Monoclinic Ni2P3O10 from first principles

The starting structure is Materials Project mp-25269.

VASP relaxed the atoms and the lattice in PBE+U, with PBE PAW potentials (O, P, Ni_pv), a 520 eV cutoff, Gaussian smearing of 0.05 eV, U = 6.2 eV on Ni d and 5×3×3 k-points along the computed cell's own vectors. r2SCAN was run once at that geometry, with no U, from the same starting spins. The spins are collinear and spin–orbit coupling is left out, so no moment has an orbital part. An atom's moment is the part within a sphere round it, so the atoms' moments needn't add up to the cell's. In a test, such moments on V to Ni lay typically 0.2 to 0.4 μB from measured ordered moments. In a test, a search of spin orders like the one below ended with antiparallel spins for three in four known antiferromagnets, and with parallel ones for seven in eight ferromagnets.

Computing times, on virtual CPUs of a shared Intel Xeon server
Method | k-points | Work | Runs | Total CPU time
PBE+U (VASP) | 5×3×3 | 1 cell of 30 atoms, relaxed | 24 | 30 h
r2SCAN (VASP) | 5×3×3 | 1 cell of 30 atoms, fixed geometry | 1 | 84 min
A total includes any relaxation, mostly from another method's geometry, and further runs for band edges, spin states, other properties or references, whose cells and meshes can differ.

In a metal, r2SCAN tends to overstate moments. The PBE+U formation energy is against the pure elements, each relaxed by the same method but with no U on Ni. It includes the fitted corrections of Wang et al. (2021) that the Materials Project uses: −0.687 eV for each O and −2.541 eV for each Ni. In a test on known compounds, such values lay typically 0.05 eV per atom from measured enthalpies, and over 0.18 in one case of ten. It doesn't show whether the crystal is stable against other compounds.

The crystal is monoclinic (P21/m). Its 30-atom cell in extended XYZ format, in Å:
30
Lattice="4.6875 0 -0.0055 0 8.4094 0 -1.2762 0 8.9202" pbc="T T T"
O 2.098 6.307 0.241
O 3.585 7.591 1.845
O 3.585 5.023 1.845
O 3.456 2.102 2.055
O -0.174 0.818 7.07
O -0.174 3.386 7.07
O -0.044 6.307 6.86
O 0.433 5.018 4.389
O 0.433 7.596 4.389
O 0.828 2.102 4.032
O 1.268 0.855 1.544
O 1.268 3.35 1.544
O 2.979 0.814 4.525
O 1.51 6.307 2.561
O 1.901 2.102 6.354
O 1.313 2.102 8.674
O 2.143 7.554 7.371
O 2.143 5.06 7.371
O 2.583 6.307 4.883
O 2.979 3.391 4.525
P 1.236 6.307 4.147
P 1.284 6.307 7.621
P 2.127 2.102 1.293
P 2.176 2.102 4.768
P 0.586 2.102 7.255
P 2.826 6.307 1.659
Ni 3.61 7.838 5.909
Ni 3.61 4.776 5.909
Ni -0.199 3.633 3.006
Ni -0.199 0.571 3.006

Spin moments in μB, in the same order of atoms:
PBE+U: 0.00 −0.13 −0.13 −0.07 0.13 0.13 0.07 −0.01 −0.01 −0.03 −0.27 −0.27 0.01 0.00 0.00 0.00 0.27 0.27 0.03 0.01 0.00 0.00 0.00 0.00 0.00 0.00 1.85 1.85 −1.85 −1.85
r2SCAN: 0.00 −0.11 −0.11 −0.10 0.11 0.11 0.10 0.00 0.00 −0.07 −0.27 −0.27 0.00 0.01 −0.01 0.00 0.27 0.27 0.07 0.00 0.00 0.00 0.00 0.00 0.01 −0.01 1.84 1.84 −1.84 −1.84

Net spin moment of the 30-atom cell: PBE+U gives 0.00 μB, r2SCAN gives 0.00 μB
Formation energy: PBE+U gives −2.214 eV/atom
Volume: PBE+U gives 11.72 Å³ per atom

In PBE+U the state given has antiparallel spins that cancel, and no gap or one of under 0.1 eV. Its spins started with sizes of 3 μB on Ni. The crystal was first relaxed from a start with parallel spins, and two other patterns of signs were then tried at that geometry. The lower lay 2 meV per atom of Ni below the first state, so it was relaxed in its turn and is the one given. The first had parallel spins, with a net moment of 9.91 μB for this cell. So small a difference leaves the true order open. The relaxation kept the symmetry of the atoms and their starting spins. Any distortions of under 0.02 Å were then averaged out.